Hf2WTiO8 (C2/m)

The starting structure is that of TiO2 (P4_2/mnm), with 1/2 of the Ti replaced by Hf and 1/4 of the Ti replaced by W in one ordered arrangement.

We optimised the atoms and lattice with plane-wave PBE in Quantum ESPRESSO, keeping the symmetry. For comparison we relaxed it with the machine-learned potential PET-MAD-S 1.6.

Computing times, on virtual CPUs of a shared server
Method | k-points | One run
PBE (Quantum ESPRESSO) | 6×6×7 | 2.4 min on 8 CPUs
SCAN (VASP) | 6×6×7 | not given
PET-MAD-S 1.6 | n/a | under 1 s on 1 CPU
One run is the wall time to compute the 12-atom cell from scratch, at fixed geometry with those k-points, plus any analysis of its bands, orbitals and charges, which differs between methods.

The k-mesh alone can make changes of about 3% in the density of states, so its trend here is hardly resolved.

Property | PBE | PET-MAD-S 1.6
Formation energy (eV/atom) | −2.864 | n/a
Volume per atom (Å³) | 12.01 | 11.76
Bulk modulus (GPa) | n/a | 222

It has no band gap in PBE, and the states at the Fermi level are mainly W d and Ti d.

At 0 K, PET-MAD-S 1.6 finds it unstable, with imaginary vibration at the zone centre (down to 236i cm⁻¹).

The crystal is monoclinic, C2/m (No. 12), with a = 9.639 Å, b = 6.233 Å, c = 4.800 Å, β = 90.8°. Its sites are O 4i (0.149, 0, 0.292), 8j (0.405, 0.255, 0.194), 4i (0.649, 0, 0.299); Ti 2b (0, 1/2, 0); Hf 4f (1/4, 1/4, 1/2); W 2a (0, 0, 0).